Relaxed structures: HfZr3Sb2As2

One point defect at a time was put into HfZr3Sb2As2: Zr vacancy (site 2 of 3); Zr vacancy (site 3 of 3). The perfect cell has 32 atoms. Its lattice was held, and the atoms relaxed.

A neutral Zr vacancy (site 2 of 3) in HfZr3Sb2As2 (P3m1), 32-atom cell, relaxed in r2SCAN:
{"group": "P3m1", "cell": {"a": 7.857, "c": 13.301}, "sites": [["As", "1c", "2/3", "1/3", 0.1027], ["As", "1c", "2/3", "1/3", 0.6077], ["As", "3d", 0.1627, 0.3255, 0.6028], ["As", "3d", 0.1678, 0.3355, 0.1068], ["Hf", "1b", "1/3", "2/3", 0.9988], ["Hf", "3d", 0.3311, 0.1655, 0.9992], ["Sb", "1a", 0, 0, 0.8595], ["Sb", "1b", "1/3", "2/3", 0.3567], ["Sb", "3d", 0.0003, 0.5002, 0.8595], ["Sb", "3d", 0.3247, 0.1624, 0.3592], ["Zr", "1a", 0, 0, 0.2164], ["Zr", "1b", "1/3", "2/3", 0.7162], ["Zr", "3d", 0.0002, 0.5001, 0.4993], ["Zr", "3d", 0.3309, 0.1654, 0.7158], ["Zr", "3d", 0.5038, 0.0077, 0.2176]]}

A neutral Zr vacancy (site 2 of 3) in HfZr3Sb2As2 (P3m1), 32-atom cell, relaxed in PBEsol:
{"group": "P3m1", "cell": {"a": 7.755, "c": 13.233}, "sites": [["As", "1c", "2/3", "1/3", 0.1037], ["As", "1c", "2/3", "1/3", 0.6075], ["As", "3d", 0.1594, 0.3189, 0.6006], ["As", "3d", 0.1681, 0.3362, 0.1077], ["Hf", "1b", "1/3", "2/3", 0.9993], ["Hf", "3d", 0.3312, 0.1656, 0.9997], ["Sb", "1a", 0, 0, 0.8592], ["Sb", "1b", "1/3", "2/3", 0.3569], ["Sb", "3d", 0.0015, 0.5008, 0.8589], ["Sb", "3d", 0.3219, 0.161, 0.3607], ["Zr", "1a", 0, 0, 0.2152], ["Zr", "1b", "1/3", "2/3", 0.7134], ["Zr", "3d", 0.001, 0.5005, 0.4999], ["Zr", "3d", 0.3316, 0.1658, 0.7158], ["Zr", "3d", 0.5037, 0.0073, 0.2178]]}

A neutral Zr vacancy (site 3 of 3) in HfZr3Sb2As2 (P3m1), 32-atom cell, relaxed in r2SCAN:
{"group": "P3m1", "cell": {"a": 7.857, "c": 13.301}, "sites": [["As", "1c", "2/3", "1/3", 0.105], ["As", "1c", "2/3", "1/3", 0.6098], ["As", "3d", 0.1633, 0.3266, 0.1097], ["As", "3d", 0.1678, 0.3356, 0.6059], ["Hf", "1b", "1/3", "2/3", 0.9996], ["Hf", "3d", 0.3309, 0.1654, 0.0004], ["Sb", "1a", 0, 0, 0.8599], ["Sb", "1b", "1/3", "2/3", 0.3569], ["Sb", "3d", 0.0001, 0.5001, 0.8602], ["Sb", "3d", 0.3246, 0.1623, 0.3547], ["Zr", "1a", 0, 0, 0.4982], ["Zr", "1b", "1/3", "2/3", 0.717], ["Zr", "3d", 0.3311, 0.1655, 0.7166], ["Zr", "3d", 0.5005, 0.0009, 0.2154], ["Zr", "3d", 0.5036, 0.0071, 0.4969]]}

A neutral Zr vacancy (site 3 of 3) in HfZr3Sb2As2 (P3m1), 32-atom cell, relaxed in PBEsol:
{"group": "P3m1", "cell": {"a": 7.755, "c": 13.233}, "sites": [["As", "1c", "2/3", "1/3", 0.1055], ["As", "1c", "2/3", "1/3", 0.6092], ["As", "3d", 0.1598, 0.3197, 0.1125], ["As", "3d", 0.1681, 0.3362, 0.6055], ["Hf", "1b", "1/3", "2/3", 0.0027], ["Hf", "3d", 0.3314, 0.1657, 0.0002], ["Sb", "1a", 0, 0, 0.8593], ["Sb", "1b", "1/3", "2/3", 0.3569], ["Sb", "3d", 0.0016, 0.5008, 0.86], ["Sb", "3d", 0.3219, 0.1609, 0.3534], ["Zr", "1a", 0, 0, 0.4993], ["Zr", "1b", "1/3", "2/3", 0.7164], ["Zr", "3d", 0.0003, 0.5001, 0.2146], ["Zr", "3d", 0.3314, 0.1657, 0.716], ["Zr", "3d", 0.5035, 0.0069, 0.4966]]}
